Relaxed structures: Ni3Au3InSn5

One point defect at a time was put into Ni3Au3InSn5: Ni vacancy (site 1 of 3); Ni vacancy (site 2 of 3); Au vacancy (site 2 of 3). The perfect cell has 36 atoms. Its lattice was held, and the atoms relaxed.

A neutral Ni vacancy (site 1 of 3) in Ni3Au3InSn5 (P3m1), 36-atom cell, relaxed in r2SCAN:
{"group": "P31m", "cell": {"a": 7.173, "c": 15.798}, "sites": [["Au", "1a", 0, 0, 0.1627], ["Au", "1a", 0, 0, 0.4999], ["Au", "1a", 0, 0, 0.8359], ["Au", "2b", "1/3", "2/3", 0.1669], ["Au", "2b", "1/3", "2/3", 0.5004], ["Au", "2b", "1/3", "2/3", 0.832], ["In", "3c", 0, 0.669, 0.74], ["Ni", "1a", 0, 0, 0.3345], ["Ni", "1a", 0, 0, 0.6648], ["Ni", "2b", "1/3", "2/3", 0.3339], ["Ni", "2b", "1/3", "2/3", 0.6652], ["Ni", "2b", "1/3", "2/3", 0.9993], ["Sn", "3c", 0, 0.3294, 0.9277], ["Sn", "3c", 0, 0.331, 0.2624], ["Sn", "3c", 0, 0.3326, 0.5994], ["Sn", "3c", 0, 0.6668, 0.4034], ["Sn", "3c", 0, 0.6706, 0.0698]]}

A neutral Ni vacancy (site 1 of 3) in Ni3Au3InSn5 (P3m1), 36-atom cell, relaxed in PBEsol:
{"group": "P31m", "cell": {"a": 7.135, "c": 15.7}, "sites": [["Au", "1a", 0, 0, 0.1631], ["Au", "1a", 0, 0, 0.5], ["Au", "1a", 0, 0, 0.8356], ["Au", "2b", "1/3", "2/3", 0.1667], ["Au", "2b", "1/3", "2/3", 0.5004], ["Au", "2b", "1/3", "2/3", 0.8322], ["In", "3c", 0, 0.6686, 0.7402], ["Ni", "1a", 0, 0, 0.3345], ["Ni", "1a", 0, 0, 0.665], ["Ni", "2b", "1/3", "2/3", 0.3338], ["Ni", "2b", "1/3", "2/3", 0.6654], ["Ni", "2b", "1/3", "2/3", 0.9993], ["Sn", "3c", 0, 0.3287, 0.9274], ["Sn", "3c", 0, 0.3312, 0.2617], ["Sn", "3c", 0, 0.3327, 0.5989], ["Sn", "3c", 0, 0.6668, 0.4041], ["Sn", "3c", 0, 0.6715, 0.07]]}

A neutral Ni vacancy (site 2 of 3) in Ni3Au3InSn5 (P3m1), 36-atom cell, relaxed in r2SCAN:
{"group": "P31m", "cell": {"a": 7.173, "c": 15.798}, "sites": [["Au", "1a", 0, 0, 0.1697], ["Au", "1a", 0, 0, 0.497], ["Au", "1a", 0, 0, 0.8323], ["Au", "2b", "1/3", "2/3", 0.166], ["Au", "2b", "1/3", "2/3", 0.5006], ["Au", "2b", "1/3", "2/3", 0.8322], ["In", "3c", 0, 0.6668, 0.7383], ["Ni", "1a", 0, 0, 0.6659], ["Ni", "1a", 0, 0, 0.9985], ["Ni", "2b", "1/3", "2/3", 0.3338], ["Ni", "2b", "1/3", "2/3", 0.6654], ["Ni", "2b", "1/3", "2/3", 0.9992], ["Sn", "3c", 0, 0.3292, 0.2627], ["Sn", "3c", 0, 0.3312, 0.5976], ["Sn", "3c", 0, 0.3332, 0.9293], ["Sn", "3c", 0, 0.6687, 0.0697], ["Sn", "3c", 0, 0.6711, 0.4053]]}

A neutral Ni vacancy (site 2 of 3) in Ni3Au3InSn5 (P3m1), 36-atom cell, relaxed in PBEsol:
{"group": "P31m", "cell": {"a": 7.135, "c": 15.7}, "sites": [["Au", "1a", 0, 0, 0.1693], ["Au", "1a", 0, 0, 0.4973], ["Au", "1a", 0, 0, 0.8324], ["Au", "2b", "1/3", "2/3", 0.1661], ["Au", "2b", "1/3", "2/3", 0.5005], ["Au", "2b", "1/3", "2/3", 0.8323], ["In", "3c", 0, 0.6668, 0.7387], ["Ni", "1a", 0, 0, 0.6661], ["Ni", "1a", 0, 0, 0.9985], ["Ni", "2b", "1/3", "2/3", 0.3338], ["Ni", "2b", "1/3", "2/3", 0.6655], ["Ni", "2b", "1/3", "2/3", 0.9993], ["Sn", "3c", 0, 0.3284, 0.2625], ["Sn", "3c", 0, 0.3315, 0.5972], ["Sn", "3c", 0, 0.3333, 0.9284], ["Sn", "3c", 0, 0.6685, 0.0704], ["Sn", "3c", 0, 0.6717, 0.4054]]}

A neutral Au vacancy (site 2 of 3) in Ni3Au3InSn5 (P3m1), 36-atom cell, relaxed in r2SCAN:
{"group": "P31m", "cell": {"a": 7.173, "c": 15.798}, "sites": [["Au", "1a", 0, 0, 0.1666], ["Au", "1a", 0, 0, 0.8326], ["Au", "2b", "1/3", "2/3", 0.1669], ["Au", "2b", "1/3", "2/3", 0.4997], ["Au", "2b", "1/3", "2/3", 0.8317], ["In", "3c", 0, 0.6658, 0.737], ["Ni", "1a", 0, 0, 0.3342], ["Ni", "1a", 0, 0, 0.6644], ["Ni", "1a", 0, 0, 0.9999], ["Ni", "2b", "1/3", "2/3", 0.3339], ["Ni", "2b", "1/3", "2/3", 0.6643], ["Ni", "2b", "1/3", "2/3", 0.9993], ["Sn", "3c", 0, 0.3217, 0.5942], ["Sn", "3c", 0, 0.3329, 0.9286], ["Sn", "3c", 0, 0.335, 0.2662], ["Sn", "3c", 0, 0.667, 0.0692], ["Sn", "3c", 0, 0.6793, 0.4082]]}

A neutral Au vacancy (site 2 of 3) in Ni3Au3InSn5 (P3m1), 36-atom cell, relaxed in PBEsol:
{"group": "P31m", "cell": {"a": 7.135, "c": 15.7}, "sites": [["Au", "1a", 0, 0, 0.1665], ["Au", "1a", 0, 0, 0.8326], ["Au", "2b", "1/3", "2/3", 0.167], ["Au", "2b", "1/3", "2/3", 0.4997], ["Au", "2b", "1/3", "2/3", 0.8316], ["In", "3c", 0, 0.6655, 0.7371], ["Ni", "1a", 0, 0, 0.3339], ["Ni", "1a", 0, 0, 0.6648], ["Ni", "1a", 0, 0, 0.9999], ["Ni", "2b", "1/3", "2/3", 0.3343], ["Ni", "2b", "1/3", "2/3", 0.6642], ["Ni", "2b", "1/3", "2/3", 0.9993], ["Sn", "3c", 0, 0.3203, 0.5933], ["Sn", "3c", 0, 0.3329, 0.9277], ["Sn", "3c", 0, 0.3353, 0.2655], ["Sn", "3c", 0, 0.6669, 0.07], ["Sn", "3c", 0, 0.6815, 0.4098]]}
